Relaxed structures: Ga3AlAs2Sb2

Films of Ga3AlAs2Sb2 with (010) faces were cut to different thicknesses. Each has the bulk's composition, and bare surfaces. Indices refer to the conventional cell of the ordered crystal (Cm). On the hexagonal axes of the simpler crystal in which Al and Ga aren't told apart, (010) is of the type {11-20}. The in-plane lattice was held at the bulk's, and all atoms relaxed.

Ga3AlAs2Sb2 (Cm), relaxed in r2SCAN:
{"group": "Cm", "cell": {"a": 13.889, "b": 4.191, "c": 7.245, "beta": 100.08}, "sites": [["Al", "2a", 0.2413, 0.5, 0.248], ["As", "2a", 0.0617, 0.5, 0.1871], ["As", "2a", 0.0635, 0, 0.6876], ["Ga", "2a", 0.0066, 0, 0.0012], ["Ga", "2a", 0.0074, 0.5, 0.5032], ["Ga", "2a", 0.2432, 0, 0.7475], ["Sb", "2a", 0.3128, 0.5, 0.9373], ["Sb", "2a", 0.3134, 0, 0.438]]}

Ga3AlAs2Sb2 (Cm), relaxed in PBEsol:
{"group": "Cm", "cell": {"a": 13.856, "b": 4.182, "c": 7.222, "beta": 100.1}, "sites": [["Al", "2a", 0.2588, 0, 0.752], ["As", "2a", 0.4366, 0.5, 0.3124], ["As", "2a", 0.4388, 0, 0.8131], ["Ga", "2a", 0.2568, 0.5, 0.2525], ["Ga", "2a", 0.4925, 0, 0.4966], ["Ga", "2a", 0.4933, 0.5, 0.9988], ["Sb", "2a", 0.1863, 0.5, 0.5618], ["Sb", "2a", 0.1871, 0, 0.0627]]}

The (010) surface of Ga3AlAs2Sb2 (Cm), 4.2 Å film, relaxed in r2SCAN:
16
Lattice="7.2407 0.0024 0 -2.435 13.6795 0 0 0 15.0929" pbc="T T F"
Sb 6.207 4.415 6.108
Sb 1.386 11.243 6.088
As 1.395 0.99 6.405
As 3.791 7.83 6.417
Ga 0.993 13.596 7.23
Al 1.024 3.221 7.293
Ga 5.828 6.772 7.25
Ga 3.428 10.074 7.285
Ga 4.645 3.234 7.808
Al -0.193 10.06 7.801
Ga 4.611 13.612 7.843
Ga 2.211 6.756 7.863
As 5.009 0.99 8.676
As 0.178 7.83 8.688
Sb 2.603 4.403 9.005
Sb 4.989 11.255 8.985

The (010) surface of Ga3AlAs2Sb2 (Cm), 4.2 Å film, relaxed in PBEsol:
16
Lattice="7.222 0.001 0 -2.4314 13.6416 0 0 0 15.0929" pbc="T T F"
Sb 6.194 4.406 6.102
Sb 1.387 11.214 6.079
As 1.396 0.989 6.38
As 3.785 7.81 6.402
Ga 0.985 13.553 7.24
Al 1.011 3.207 7.312
Ga 5.811 6.75 7.265
Ga 3.41 10.043 7.3
Ga 4.626 3.222 7.793
Al -0.205 10.027 7.781
Ga 4.596 13.571 7.828
Ga 2.201 6.733 7.853
As 5 0.989 8.692
As 0.18 7.81 8.713
Sb 2.603 4.394 9.015
Sb 4.978 11.228 8.991

The (010) surface of Ga3AlAs2Sb2 (Cm), 6.3 Å film, relaxed in r2SCAN:
24
Lattice="7.2407 0.0024 0 -2.435 13.6795 0 0 0 17.1838" pbc="T T F"
Sb 5.963 4.268 6.144
Sb 1.148 11.114 6.145
As 1.224 0.828 6.378
As 3.621 7.684 6.383
Al 1.029 3.196 6.848
Ga 3.43 10.052 6.859
Ga 5.832 6.789 6.954
Ga 0.999 13.63 6.963
Ga 0.194 0.246 8.592
As 5.007 0.993 8.592
Ga 5.087 3.497 8.592
Sb 2.588 4.406 8.593
Ga 2.6 7.078 8.592
As 0.165 7.814 8.592
Al 0.243 10.317 8.592
Sb 4.988 11.255 8.592
Ga 5.832 6.789 10.231
Ga 0.999 13.632 10.222
Al 1.028 3.196 10.336
Ga 3.43 10.052 10.325
As 1.224 0.828 10.807
As 3.621 7.684 10.801
Sb 5.961 4.268 11.04
Sb 1.148 11.115 11.038

The (010) surface of Ga3AlAs2Sb2 (Cm), 6.3 Å film, relaxed in PBEsol:
24
Lattice="7.222 0.001 0 -2.4314 13.6416 0 0 0 17.1838" pbc="T T F"
Sb 5.935 4.254 6.145
Sb 1.138 11.084 6.145
As 1.209 0.812 6.368
As 3.601 7.652 6.376
Al 1.011 3.181 6.88
Ga 3.413 10.02 6.879
Ga 5.812 6.766 6.972
Ga 0.989 13.59 6.981
Ga 0.209 0.257 8.592
As 5.004 0.995 8.592
Ga 5.097 3.496 8.592
Sb 2.596 4.401 8.592
Ga 2.605 7.072 8.593
As 0.174 7.798 8.593
Al 0.266 10.305 8.593
Sb 4.985 11.228 8.592
Ga 5.812 6.766 10.213
Ga 0.989 13.59 10.203
Al 1.011 3.181 10.304
Ga 3.414 10.02 10.306
As 1.209 0.812 10.815
As 3.601 7.652 10.809
Sb 5.935 4.253 11.038
Sb 1.138 11.084 11.04

The (010) surface of Ga3AlAs2Sb2 (Cm), 8.4 Å film, relaxed in r2SCAN:
32
Lattice="7.2407 0.0024 0 -2.435 13.6795 0 0 0 19.2747" pbc="T T F"
Sb 5.971 4.279 6.045
Sb 1.172 11.13 6.032
As 1.208 0.818 6.443
As 3.611 7.677 6.441
Al 0.951 3.176 6.959
Ga 3.365 10.038 6.964
Ga 5.794 6.728 7.055
Ga 0.959 13.566 7.065
Ga 4.98 3.422 8.376
Al 0.153 10.25 8.356
Ga 0.106 0.183 8.565
As 4.947 0.955 8.631
Ga 2.516 7.023 8.56
As 0.111 7.786 8.619
Sb 2.529 4.357 8.684
Sb 4.937 11.2 8.681
Sb 6.155 4.361 10.594
As 3.729 7.794 10.644
Sb 1.312 11.196 10.591
Ga 3.733 0.183 10.715
As 1.329 0.946 10.656
Ga -1.112 7.023 10.71
Al 1.371 3.411 10.919
Ga 3.762 10.262 10.899
Ga 2.177 6.727 12.21
Ga 4.576 13.568 12.22
Ga 4.583 3.198 12.311
Al -0.267 10.016 12.316
As 4.829 0.837 12.834
As -0.009 7.657 12.832
Sb 2.389 4.291 13.243
Sb 4.753 11.119 13.23

The (010) surface of Ga3AlAs2Sb2 (Cm), 8.4 Å film, relaxed in PBEsol:
32
Lattice="7.222 0.001 0 -2.4314 13.6416 0 0 0 19.2747" pbc="T T F"
Sb 5.954 4.267 6.035
Sb 1.174 11.103 6.016
As 1.195 0.806 6.445
As 3.594 7.65 6.441
Al 0.927 3.162 7.014
Ga 3.345 10.009 7
Ga 5.77 6.697 7.078
Ga 0.944 13.515 7.09
Al 0.164 10.23 8.335
Ga 4.974 3.413 8.358
Ga 0.109 0.187 8.576
As 4.938 0.953 8.636
Ga 2.511 7.011 8.566
As 0.114 7.768 8.623
Sb 2.533 4.351 8.712
Sb 4.931 11.17 8.707
Sb 6.147 4.349 10.568
As 3.723 7.773 10.639
Sb 1.317 11.172 10.563
Ga 3.727 0.19 10.709
As 1.33 0.947 10.652
Ga -1.107 7.008 10.7
Al 1.379 3.41 10.94
Ga 3.758 10.234 10.917
Ga 2.16 6.694 12.185
Ga 4.554 13.518 12.197
Ga 4.561 3.188 12.275
Al -0.289 9.983 12.261
As 4.809 0.829 12.835
As -0.021 7.627 12.83
Sb 4.739 11.088 13.24
Sb 2.39 4.282 13.259

The (010) surface of Ga3AlAs2Sb2 (Cm), 10.5 Å film, relaxed in r2SCAN:
40
Lattice="7.2407 0.0024 0 -2.435 13.6795 0 0 0 21.3656" pbc="T T F"
Sb 5.921 4.257 6.085
Sb 1.117 11.105 6.077
As 1.184 0.782 6.453
As 3.587 7.647 6.458
Al 0.929 3.149 6.887
Ga 3.339 10.013 6.903
Ga 5.774 6.714 7.073
Ga 0.938 13.554 7.081
Ga 4.964 3.423 8.448
Al 0.133 10.246 8.432
Sb 2.515 4.36 8.549
Ga 0.098 0.169 8.599
As 4.942 0.949 8.644
Ga 2.51 7.011 8.6
As 0.107 7.775 8.64
Sb 4.918 11.201 8.567
Ga 3.708 0.167 10.683
As 1.287 0.905 10.683
Al 1.318 3.364 10.683
Sb 6.1 4.329 10.683
Ga -1.137 7.005 10.683
As 3.69 7.756 10.683
Ga 3.705 10.217 10.683
Sb 1.257 11.166 10.683
As 4.942 0.949 12.722
As 0.107 7.775 12.726
Ga 0.098 0.169 12.767
Sb 2.515 4.36 12.817
Ga 2.51 7.011 12.766
Sb 4.918 11.201 12.799
Ga 4.964 3.423 12.918
Al 0.133 10.246 12.934
Ga 5.774 6.714 14.293
Ga 0.938 13.554 14.285
Al 0.929 3.149 14.479
Ga 3.339 10.013 14.463
As 1.184 0.782 14.913
As 3.587 7.647 14.908
Sb 5.921 4.257 15.281
Sb 1.117 11.105 15.289

The (010) surface of Ga3AlAs2Sb2 (Cm), 10.5 Å film, relaxed in PBEsol:
40
Lattice="7.222 0.001 0 -2.4314 13.6416 0 0 0 21.3656" pbc="T T F"
Sb 5.894 4.242 6.09
Sb 1.108 11.076 6.078
As 1.173 0.764 6.453
As 3.571 7.614 6.46
Al 0.907 3.131 6.927
Ga 3.317 9.979 6.929
Ga 5.753 6.686 7.101
Ga 0.926 13.507 7.111
Al 0.141 10.227 8.432
Ga 4.961 3.419 8.452
Ga 0.103 0.172 8.606
Sb 2.516 4.354 8.556
Ga 2.507 6.997 8.608
As 0.113 7.757 8.648
Sb 4.907 11.172 8.574
As 4.936 0.95 8.651
Ga 3.701 0.173 10.683
As 1.286 0.898 10.683
Al 1.32 3.356 10.683
Sb 6.086 4.321 10.683
Ga -1.132 6.992 10.683
As 3.683 7.732 10.683
Ga 3.696 10.187 10.683
Sb 1.255 11.141 10.683
As 4.936 0.95 12.715
As 0.113 7.757 12.718
Ga 0.103 0.172 12.76
Sb 2.516 4.354 12.81
Ga 2.507 6.997 12.758
Sb 4.907 11.172 12.792
Ga 4.961 3.419 12.914
Al 0.141 10.227 12.934
Ga 5.753 6.686 14.265
Ga 0.927 13.507 14.255
Al 0.907 3.131 14.439
Ga 3.317 9.979 14.437
As 1.173 0.764 14.913
As 3.571 7.614 14.906
Sb 5.894 4.242 15.276
Sb 1.108 11.076 15.288
